Relaxed structures: IrCo4Ni3

Films of IrCo4Ni3 with (11-20) faces were cut to different thicknesses. Each has the bulk's composition, and bare surfaces. The in-plane lattice was held at the bulk's, and all atoms relaxed.

The (11-20) surface of IrCo4Ni3 (P3m1), 3.8 Å film, spin-polarized, relaxed in PBEsol:
24
Lattice="16.0443 0 0 0 4.3761 0 0 0 15.5266" pbc="T T F"
Ir 4.012 2.208 6.532
Ni 6.1 0.848 6.61
Co 14.015 0.756 6.623
Ni 8.094 2.231 6.641
Ni 1.897 3.575 6.59
Co 10.084 3.597 6.635
Co 15.966 2.135 6.654
Co 12.026 2.16 6.656
Ir 3.999 0.015 7.763
Ni 8.107 0.04 7.763
Ni 1.9 1.377 7.763
Co 10.061 1.428 7.763
Co 14.021 2.903 7.763
Ni 6.117 3.044 7.763
Co 12.041 4.336 7.763
Co 15.966 4.35 7.763
Ni 6.1 0.848 8.917
Co 14.015 0.756 8.903
Co 15.966 2.135 8.873
Ni 8.094 2.231 8.885
Co 12.026 2.16 8.87
Ni 1.897 3.575 8.936
Co 10.084 3.597 8.892
Ir 4.012 2.208 8.995

The (11-20) surface of IrCo4Ni3 (P3m1), 5.1 Å film, spin-polarized, relaxed in PBEsol:
32
Lattice="16.0443 0 0 0 4.3761 0 0 0 16.7899" pbc="T T F"
Ir 4.028 2.194 6.523
Ni 6.121 0.8 6.575
Ni 1.884 3.575 6.584
Co 14.025 0.835 6.705
Ni 8.078 2.194 6.717
Co 12.027 2.185 6.748
Co 15.98 2.172 6.744
Co 10.048 3.535 6.707
Ir 4.013 0.005 7.528
Ni 8.064 0.007 7.71
Ni 1.951 1.413 7.739
Co 14.018 2.983 7.738
Co 12.024 4.366 7.723
Co 16.006 4.375 7.726
Co 10.052 1.388 7.75
Ni 6.079 2.981 7.753
Ni 6.079 0.793 9.036
Co 10.052 3.577 9.04
Co 14.018 0.795 9.052
Ni 8.064 2.195 9.08
Co 12.024 2.178 9.067
Co 16.006 2.187 9.064
Ni 1.951 3.602 9.051
Ir 4.013 2.193 9.262
Co 12.027 4.373 10.042
Co 15.98 4.36 10.046
Ni 8.078 0.006 10.073
Co 10.048 1.347 10.083
Co 14.025 3.023 10.084
Ni 1.884 1.387 10.206
Ni 6.121 2.988 10.215
Ir 4.028 0.006 10.267

The (11-20) surface of IrCo4Ni3 (P3m1), 5.1 Å film, spin-polarized, relaxed in r2SCAN:
32
Lattice="16.1969 0 0 0 4.4055 0 0 0 16.7899" pbc="T T F"
Ir 4.072 2.196 6.45
Ni 6.183 0.756 6.611
Ni 1.922 3.621 6.617
Co 14.142 0.837 6.693
Ni 8.161 2.172 6.681
Co 12.128 2.204 6.729
Co 16.12 2.235 6.733
Co 10.132 3.593 6.676
Co 16.174 0.048 7.736
Ni 1.972 1.447 7.709
Co 10.152 1.428 7.732
Ni 6.157 2.944 7.724
Co 14.134 3.005 7.717
Ir 4.061 4.397 7.655
Ni 8.143 4.376 7.73
Co 12.12 4.391 7.733
Ni 6.157 0.741 9.066
Co 14.134 0.803 9.073
Ir 4.061 2.194 9.134
Ni 8.143 2.174 9.059
Co 12.12 2.188 9.056
Co 16.174 2.25 9.054
Ni 1.972 3.649 9.081
Co 10.152 3.631 9.058
Co 12.128 0.001 10.06
Co 16.12 0.033 10.056
Co 10.132 1.39 10.114
Co 14.142 3.039 10.097
Ni 8.161 4.375 10.109
Ni 1.922 1.418 10.173
Ni 6.183 2.959 10.179
Ir 4.072 4.399 10.34

The (11-20) surface of IrCo4Ni3 (P3m1), 6.3 Å film, spin-polarized, relaxed in PBEsol:
40
Lattice="16.0443 0 0 0 4.3761 0 0 0 18.0532" pbc="T T F"
Ir 4.013 2.197 6.467
Ni 6.129 0.804 6.624
Ni 1.875 3.594 6.61
Co 14.01 0.769 6.671
Ni 8.109 2.193 6.705
Co 12.032 2.184 6.723
Co 15.945 2.18 6.725
Co 10.076 3.589 6.685
Ir 4.013 0.007 7.611
Ni 1.915 1.416 7.733
Ni 6.102 2.979 7.737
Ni 8.104 0.005 7.76
Co 15.963 0 7.774
Co 10.068 1.42 7.774
Co 14.009 2.937 7.773
Co 12.028 4.363 7.773
Ni 6.106 0.746 9.027
Co 14.009 0.742 9.027
Ir 4.011 2.194 9.027
Ni 8.087 2.208 9.027
Co 12.019 2.169 9.027
Co 15.998 2.157 9.027
Co 10.076 3.629 9.027
Ni 1.914 3.653 9.027
Ni 8.104 0.005 10.293
Co 15.963 0 10.279
Ni 1.915 1.416 10.32
Co 10.068 1.42 10.279
Co 14.009 2.937 10.28
Ni 6.102 2.979 10.316
Co 12.028 4.363 10.28
Ir 4.013 0.007 10.442
Ni 8.109 2.193 11.349
Co 12.032 2.184 11.33
Co 15.945 2.18 11.328
Ni 6.129 0.804 11.43
Co 14.01 0.769 11.383
Ni 1.875 3.594 11.443
Co 10.076 3.589 11.368
Ir 4.013 2.197 11.586

The (11-20) surface of IrCo4Ni3 (P3m1), 6.3 Å film, spin-polarized, relaxed in r2SCAN:
40
Lattice="16.1969 0 0 0 4.4055 0 0 0 18.0532" pbc="T T F"
Ir 4.069 2.2 6.454
Ni 6.205 0.793 6.616
Ni 1.898 3.612 6.612
Co 14.136 0.78 6.674
Ni 8.171 2.193 6.695
Co 12.135 2.188 6.734
Co 16.1 2.228 6.739
Co 10.153 3.621 6.663
Ir 4.062 4.401 7.612
Ni 1.952 1.425 7.712
Ni 6.168 2.983 7.73
Co 16.152 0.012 7.789
Co 10.135 1.451 7.76
Co 14.126 2.964 7.765
Ni 8.17 4.399 7.759
Co 12.129 4.389 7.785
Ni 6.172 0.732 9.027
Co 14.145 0.767 9.027
Ir 4.052 2.198 9.027
Ni 8.131 2.231 9.027
Co 12.107 2.183 9.027
Co 16.194 2.186 9.027
Ni 1.947 3.684 9.027
Co 10.159 3.661 9.027
Co 16.152 0.012 10.265
Ni 1.952 1.425 10.341
Co 10.135 1.451 10.294
Ni 6.168 2.983 10.323
Co 14.126 2.964 10.288
Ni 8.17 4.399 10.294
Co 12.129 4.389 10.268
Ir 4.062 4.401 10.442
Co 12.135 2.188 11.319
Co 16.1 2.228 11.314
Ni 6.205 0.793 11.437
Co 14.136 0.78 11.379
Ni 8.171 2.193 11.358
Ni 1.898 3.612 11.441
Co 10.153 3.621 11.39
Ir 4.069 2.2 11.599
